Tm3MnRu (P63/m)

The starting structure is that of Er3Ru2 (P63/m), with Er replaced by Tm, and the Ru on one of its sites replaced by Mn.

VASP relaxed the atoms and the lattice in PBE, with PBE PAW potentials (Mn_pv, Ru_pv, Tm_3), a 520 eV cutoff, Gaussian smearing of 0.1 eV and 4×4×6 k-points along the computed cell's own vectors. The spins are collinear and spin–orbit coupling is left out, so no moment has an orbital part. An atom's moment is the part within a sphere round it, so the atoms' moments needn't add up to the cell's. In a test, such moments on V to Ni lay typically 0.2 to 0.4 μB from measured ordered moments. In a test, a search of spin orders like the one below ended with antiparallel spins for three in four known antiferromagnets, and with parallel ones for seven in eight ferromagnets.

Computing times, on virtual CPUs of a shared server
Method | k-points | Work | Runs | Total CPU time
PBE (VASP) | 4×4×6 | 1 cell of 10 atoms, relaxed | 8 | 15 h
A total includes any relaxation, mostly from another method's geometry, and further runs for band edges, spin states, other properties or references, whose cells and meshes can differ.

The 4f electrons of Tm are frozen in the core, as in Tm³⁺, so no computed moment includes theirs. By Hund's rules the free ion has 7 μB, from spin and orbit together, and a crystal's field can lower that. The PBE formation energy is against the pure elements, each relaxed by the same method, and has no fitted corrections. In a test on known compounds, such values lay typically 0.05 eV per atom from measured enthalpies, and over 0.18 in one case of ten. It doesn't show whether the crystal is stable against other compounds.

The crystal is hexagonal (P63/m). Its 10-atom cell in fractional coordinates:
a, b, c = 7.63, 7.63, 4.81 Å; α, β, γ = 90°, 90°, 120°
Mn 0.6667 0.3333 0.75
Mn 0.3333 0.6667 0.25
Ru 0 0 0.5
Ru 0 0 0
Tm 0.7117 0.6223 0.25
Tm 0.6223 0.9106 0.75
Tm 0.9106 0.2883 0.25
Tm 0.0894 0.7117 0.75
Tm 0.2883 0.3777 0.75
Tm 0.3777 0.0894 0.25

Spin moments in μB, without the 4f electrons of Tm, in the same order of atoms:
PBE: 3.43 3.43 0.07 0.07 −0.16 −0.16 −0.16 −0.16 −0.16 −0.16

Property | Method and value
Net spin moment of the 10-atom cell, without the 4f electrons of Tm | PBE gives 6.43 μB
Formation energy | PBE gives 0.016 eV/atom
Volume | PBE gives 24.25 Å³ per atom

In PBE the state given has parallel spins, and no gap or one of under 0.1 eV. Its spins started with sizes of 4 μB on Mn. The crystal was first relaxed from a start with parallel spins, and two other patterns of signs were then tried at that geometry. The first state is the one given. The nearest other had antiparallel spins that cancel, and lay 30 meV per atom of Mn above it. An order that wasn't tried may lie lower. The relaxation kept the symmetry of the atoms and their starting spins. Any distortions of under 0.02 Å were then averaged out.